Magnetic moments of BaNi9Sb5 (P63/mmc)

The starting structure is that of BaNi9As5 (P63/mmc), with As replaced by Sb.

VASP relaxed the atoms and the lattice in PBE, with PBE PAW potentials (Ni_pv, Sb, Ba_sv_GW), a 520 eV cutoff, Gaussian smearing of 0.1 eV and 4×4×2 k-points along the computed cell's own vectors. The spins are collinear and spin–orbit coupling is left out, so no moment has an orbital part. An atom's moment is the part within a sphere round it, so the atoms' moments needn't add up to the cell's.

Computing times, on virtual CPUs of a shared Intel Xeon server
Method | k-points | Work | Runs | Total CPU time
PBE (VASP) | 4×4×2 | 1 cell of 30 atoms, relaxed | 3 | 2.8 h
A total includes any relaxation, mostly from another method's geometry, and further runs for band edges, spin states, other properties or references, whose cells and meshes can differ.

The PBE formation energy is against the pure elements, each relaxed by the same method, and has no fitted corrections. In a test on known compounds, such values lay typically 0.05 eV per atom from measured enthalpies, and over 0.18 in one case of ten. It doesn't show whether the crystal is stable against other compounds.

The crystal is hexagonal, P63/mmc (No. 194), with a = 7.117 Å, c = 11.987 Å. These and the sites are of the conventional cell, and the computed one has 30 atoms.

Element | Site | Position | Spin moment in PBE (μB)
Ni | 12k | 0.5363, 0.0726, 0.1047 | 0.00
Ni | 6h | 0.2164, 0.4329, 1/4 | 0.00
Sb | 6h | 0.3407, 0.1704, 1/4 | 0.00
Sb | 4f | 1/3, 2/3, 0.0613 | 0.00
Ba | 2a | 0, 0, 0 | 0.00

Property | Method and value
Net spin moment of the 30-atom cell | PBE gives 0.00 μB
Formation energy | PBE gives −0.316 eV/atom
Volume | PBE gives 17.52 Å³ per atom

In PBE the state given has no atom with a moment of 0.1 μB or more, and no gap or one of under 0.1 eV. Its spins started with sizes of 1.5 μB on Ni. The crystal was relaxed from a start with parallel spins. No antiparallel start was tried, and one might keep its moments. The relaxation kept the symmetry of the atoms and their starting spins. Any distortions of under 0.02 Å were then averaged out.